Relaxed structures: Al2PBi

A uniaxial stress strained Al2PBi along [001]. Positive strain is tensile. Indices refer to the conventional cell of the ordered crystal (I-42d). The atoms and the rest of the lattice relaxed, so that the only stress is the imposed one.

Al2PBi (I-42d), -3% uniaxial strain along [001], relaxed in r2SCAN (VASP):
{"group": "I-42d", "cell": {"a": 5.974, "c": 11.323}, "sites": [["Al", "8d", 0.2033, 0.75, 0.625], ["Bi", "4a", 0, 0, 0], ["P", "4b", 0, 0, 0.5]]}

Al2PBi (I-42d), -3% uniaxial strain along [001], relaxed in PBEsol (Quantum ESPRESSO):
{"group": "I-42d", "cell": {"a": 5.97, "c": 11.298}, "sites": [["Al", "8d", 0.2024, 0.75, 0.625], ["Bi", "4a", 0, 0, 0], ["P", "4b", 0, 0, 0.5]]}

Al2PBi (I-42d), -1.5% uniaxial strain along [001], relaxed in r2SCAN (VASP):
{"group": "I-42d", "cell": {"a": 5.942, "c": 11.498}, "sites": [["Al", "8d", 0.2031, 0.75, 0.625], ["Bi", "4a", 0, 0, 0], ["P", "4b", 0, 0, 0.5]]}

Al2PBi (I-42d), -1.5% uniaxial strain along [001], relaxed in PBEsol (Quantum ESPRESSO):
{"group": "I-42d", "cell": {"a": 5.937, "c": 11.473}, "sites": [["Al", "8d", 0.2021, 0.75, 0.625], ["Bi", "4a", 0, 0, 0], ["P", "4b", 0, 0, 0.5]]}

Al2PBi (I-42d), +1.5% uniaxial strain along [001], relaxed in r2SCAN (VASP):
{"group": "I-42d", "cell": {"a": 5.883, "c": 11.848}, "sites": [["Al", "8d", 0.2027, 0.75, 0.625], ["Bi", "4a", 0, 0, 0], ["P", "4b", 0, 0, 0.5]]}

Al2PBi (I-42d), +1.5% uniaxial strain along [001], relaxed in PBEsol (Quantum ESPRESSO):
{"group": "I-42d", "cell": {"a": 5.875, "c": 11.822}, "sites": [["Al", "8d", 0.2016, 0.75, 0.625], ["Bi", "4a", 0, 0, 0], ["P", "4b", 0, 0, 0.5]]}

Al2PBi (I-42d), +3% uniaxial strain along [001], relaxed in r2SCAN (VASP):
{"group": "I-42d", "cell": {"a": 5.856, "c": 12.023}, "sites": [["Al", "8d", 0.2025, 0.75, 0.625], ["Bi", "4a", 0, 0, 0], ["P", "4b", 0, 0, 0.5]]}

Al2PBi (I-42d), +3% uniaxial strain along [001], relaxed in PBEsol (Quantum ESPRESSO):
{"group": "I-42d", "cell": {"a": 5.846, "c": 11.997}, "sites": [["Al", "8d", 0.2013, 0.75, 0.625], ["Bi", "4a", 0, 0, 0], ["P", "4b", 0, 0, 0.5]]}

Al2PBi (I-42d), +3% uniaxial strain along [001], other dimensions held, relaxed in r2SCAN (VASP):
{"group": "I-42d", "cell": {"a": 5.912, "c": 12.023}, "sites": [["Al", "8d", 0.2028, 0.75, 0.625], ["Bi", "4a", 0, 0, 0], ["P", "4b", 0, 0, 0.5]]}

Al2PBi (I-42d), +3% uniaxial strain along [001], other dimensions held, relaxed in PBEsol (Quantum ESPRESSO):
{"group": "I-42d", "cell": {"a": 5.906, "c": 11.997}, "sites": [["Al", "8d", 0.2017, 0.75, 0.625], ["Bi", "4a", 0, 0, 0], ["P", "4b", 0, 0, 0.5]]}
